Relaxed structures: PtPd

In PtPd, every Pt atom was replaced by Rh, Ir or Au. Each began in the structure of PtPd, and the atoms and the lattice relaxed within its symmetry.

PtPd (P-6m2), relaxed in PBEsol (our DFT code):
{"group": "P-6m2", "cell": {"a": 2.72, "c": 4.632}, "sites": [["Pd", "1a", 0, 0, 0], ["Pt", "1d", "1/3", "2/3", 0.5]]}

PtPd (P-6m2), relaxed in TM (VASP):
{"group": "P-6m2", "cell": {"a": 2.724, "c": 4.642}, "sites": [["Pd", "1a", 0, 0, 0], ["Pt", "1d", "1/3", "2/3", 0.5]]}

PtPd (P-6m2), relaxed in HSE12 (our DFT code):
{"group": "P-6m2", "cell": {"a": 2.717, "c": 4.686}, "sites": [["Pd", "1a", 0, 0, 0], ["Pt", "1d", "1/3", "2/3", 0.5]]}

PtPd (P-6m2), relaxed in HSE06 (our DFT code):
{"group": "P-6m2", "cell": {"a": 2.72, "c": 4.693}, "sites": [["Pd", "1a", 0, 0, 0], ["Pt", "1d", "1/3", "2/3", 0.5]]}

RhPd (P-6m2), relaxed in PBEsol (our DFT code):
{"group": "P-6m2", "cell": {"a": 2.71, "c": 4.427}, "sites": [["Pd", "1a", 0, 0, 0], ["Rh", "1d", "1/3", "2/3", 0.5]]}

RhPd (P-6m2), relaxed in LDA (VASP):
{"group": "P-6m2", "cell": {"a": 2.69, "c": 4.394}, "sites": [["Pd", "1a", 0, 0, 0], ["Rh", "1d", "1/3", "2/3", 0.5]]}

RhPd (P-6m2), relaxed in r2SCAN (our DFT code) (doubtful: a missing or small moment may come from starting with too little spin, or none):
{"group": "P-6m2", "cell": {"a": 2.726, "c": 4.462}, "sites": [["Pd", "1a", 0, 0, 0], ["Rh", "1d", "1/3", "2/3", 0.5]]}

RhPd (P-6m2), relaxed in TM (VASP):
{"group": "P-6m2", "cell": {"a": 2.722, "c": 4.447}, "sites": [["Pd", "1a", 0, 0, 0], ["Rh", "1d", "1/3", "2/3", 0.5]]}

RhPd (P-6m2), relaxed in HSE12 (our DFT code) (doubtful: a missing or small moment may come from starting with too little spin, or none):
{"group": "P-6m2", "cell": {"a": 2.67, "c": 4.631}, "sites": [["Pd", "1a", 0, 0, 0], ["Rh", "1d", "1/3", "2/3", 0.5]]}

RhPd (P-6m2), relaxed in HSE06 (our DFT code) (doubtful: a missing or small moment may come from starting with too little spin, or none):
{"group": "P-6m2", "cell": {"a": 2.677, "c": 4.621}, "sites": [["Pd", "1a", 0, 0, 0], ["Rh", "1d", "1/3", "2/3", 0.5]]}

IrPd (P-6m2), relaxed in PBEsol (our DFT code):
{"group": "P-6m2", "cell": {"a": 2.718, "c": 4.465}, "sites": [["Ir", "1d", "1/3", "2/3", 0.5], ["Pd", "1a", 0, 0, 0]]}

IrPd (P-6m2), relaxed in LDA (VASP):
{"group": "P-6m2", "cell": {"a": 2.708, "c": 4.437}, "sites": [["Ir", "1d", "1/3", "2/3", 0.5], ["Pd", "1a", 0, 0, 0]]}

IrPd (P-6m2), relaxed in TM (VASP):
{"group": "P-6m2", "cell": {"a": 2.722, "c": 4.477}, "sites": [["Ir", "1d", "1/3", "2/3", 0.5], ["Pd", "1a", 0, 0, 0]]}

IrPd (P-6m2), relaxed in HSE12 (our DFT code):
{"group": "P-6m2", "cell": {"a": 2.703, "c": 4.517}, "sites": [["Ir", "1d", "1/3", "2/3", 0.5], ["Pd", "1a", 0, 0, 0]]}

IrPd (P-6m2), relaxed in HSE06 (our DFT code):
{"group": "P-6m2", "cell": {"a": 2.724, "c": 4.46}, "sites": [["Ir", "1d", "1/3", "2/3", 0.5], ["Pd", "1a", 0, 0, 0]]}

AuPd (P-6m2), relaxed in TM (VASP):
{"group": "P-6m2", "cell": {"a": 2.811, "c": 4.653}, "sites": [["Au", "1d", "1/3", "2/3", 0.5], ["Pd", "1a", 0, 0, 0]]}

AuPd (P-6m2), relaxed in HSE12 (our DFT code):
{"group": "P-6m2", "cell": {"a": 2.834, "c": 4.68}, "sites": [["Au", "1d", "1/3", "2/3", 0.5], ["Pd", "1a", 0, 0, 0]]}

AuPd (P-6m2), relaxed in HSE06 (our DFT code):
{"group": "P-6m2", "cell": {"a": 2.833, "c": 4.686}, "sites": [["Au", "1d", "1/3", "2/3", 0.5], ["Pd", "1a", 0, 0, 0]]}

RhPd (P-6m2), held on the lattice of PtPd, spin-polarized, relaxed in PBEsol (our DFT code):
{"group": "P-6m2", "cell": {"a": 2.72, "c": 4.632}, "sites": [["Pd", "1a", 0, 0, 0], ["Rh", "1d", "1/3", "2/3", 0.5]]}

RhPd (P-6m2), held on the lattice of PtPd, spin-polarized, relaxed in LDA (VASP) (doubtful):
{"group": "P-6m2", "cell": {"a": 2.706, "c": 4.596}, "sites": [["Pd", "1a", 0, 0, 0], ["Rh", "1d", "1/3", "2/3", 0.5]]}

RhPd (P-6m2), held on the lattice of PtPd, spin-polarized, relaxed in r2SCAN (our DFT code) (doubtful):
{"group": "P-6m2", "cell": {"a": 2.732, "c": 4.691}, "sites": [["Pd", "1a", 0, 0, 0], ["Rh", "1d", "1/3", "2/3", 0.5]]}

RhPd (P-6m2), held on the lattice of PtPd, spin-polarized, relaxed in TM (VASP):
{"group": "P-6m2", "cell": {"a": 2.724, "c": 4.642}, "sites": [["Pd", "1a", 0, 0, 0], ["Rh", "1d", "1/3", "2/3", 0.5]]}

RhPd (P-6m2), held on the lattice of PtPd, spin-polarized, relaxed in HSE12 (our DFT code) (doubtful):
{"group": "P-6m2", "cell": {"a": 2.718, "c": 4.685}, "sites": [["Pd", "1a", 0, 0, 0], ["Rh", "1d", "1/3", "2/3", 0.5]]}

RhPd (P-6m2), held on the lattice of PtPd, spin-polarized, relaxed in HSE06 (our DFT code) (doubtful):
{"group": "P-6m2", "cell": {"a": 2.72, "c": 4.693}, "sites": [["Pd", "1a", 0, 0, 0], ["Rh", "1d", "1/3", "2/3", 0.5]]}
